Monoclinic TaSi6CGe6 from first principles

TaSi6CGe6 was built from SnSi6CGe6 (Cm; itself made from SiGe by substitution) by replacing Sn by Ta.

r2SCAN: meta-GGA DFT (VASP), gave the structure
PET-OMAD-S: machine-learned potential, relaxed for itself

Computing times, on virtual CPUs of a shared Intel Xeon server
Method | k-points | One run
r2SCAN (VASP) | 9×9×4 | not given
r2SCAN (GPAW) | 9×9×4 | 16 min on 8 CPUs
SCAN (VASP) | 9×9×4 | not given
TASK (VASP) | 9×9×4 | not given
PET-OMAD-S | n/a | under 1 s on 1 CPU
One run is the wall time to compute the 14-atom cell from scratch, at fixed geometry with those k-points, plus any analysis of its bands, orbitals and charges, which differs between methods.

A machine-learned potential finds that this structure, once disturbed, distorts and gains at least 82 meV per atom. The formation energy's elemental references include diamond-cubic C. The density of states is a broadened average over interpolated bands, and can be 20% or more from the value at the Fermi level itself.

data_TaSi6CGe6
_symmetry_space_group_name_H-M 'Cm'
_symmetry_Int_Tables_number 8
_cell_length_a 16.726
_cell_length_b 3.767
_cell_length_c 9.573
_cell_angle_alpha 90
_cell_angle_beta 112.9
_cell_angle_gamma 90
loop_
_atom_site_label
_atom_site_fract_x
_atom_site_fract_y
_atom_site_fract_z
C1 0.4292 0 0.5415
Si1 0.2833 0 0.8551
Si2 0.5491 0 0.6824
Si3 0.8735 0 0.5571
Si4 0.1532 0 0.4361
Si5 0.4339 0 0.343
Si6 0.7155 0 0.1317
Ge1 0.8473 0 0.7872
Ge2 0.134 0 0.671
Ge3 0.7232 0 0.3856
Ge4 0.0009 0 0.2838
Ge5 0.2971 0 0.1184
Ge6 0.5702 0 0.9471
Ta1 0.9895 0 0.0102

At 0 K, PET-OMAD-S finds a vibration that is very soft or unstable. In r2SCAN it is unstable against its elements.

Formation energy (eV/atom): r2SCAN gives 0.328, PET-OMAD-S gives 0.305
Volume per atom (Å³): r2SCAN gives 19.84, PET-OMAD-S gives 19.61
Density of states within 0.4 eV of E_F (states/eV per atom): r2SCAN gives 0.29

It has no band gap in r2SCAN, and the states at the Fermi level are mainly Ta d. The tight-binding model GFN1-xTB disagrees on the density of states within 0.4 eV of E_F, giving 0.51 states/eV per atom. The hybrid HSE06 in the program VASP has no result, as it failed a test of convergence.